Relaxed structures: HfZrNbS6

In HfZrNbS6, every S atom was replaced by Se or Te. Each began in the structure of HfZrNbS6, and the atoms and the lattice relaxed within its symmetry.

HfZrNbSe6 (P3m1), held on the lattice of HfZrNbS6, relaxed in PBE+D3(BJ) (VASP):
{"group": "P3m1", "cell": {"a": 3.52, "c": 17.164}, "sites": [["Hf", "1a", 0, 0, 0.3317], ["Nb", "1a", 0, 0, 0], ["Se", "1b", "1/3", "2/3", 0.2358], ["Se", "1b", "1/3", "2/3", 0.5711], ["Se", "1b", "1/3", "2/3", 0.9062], ["Se", "1c", "2/3", "1/3", 0.0938], ["Se", "1c", "2/3", "1/3", 0.4272], ["Se", "1c", "2/3", "1/3", 0.7659], ["Zr", "1a", 0, 0, 0.6682]]}
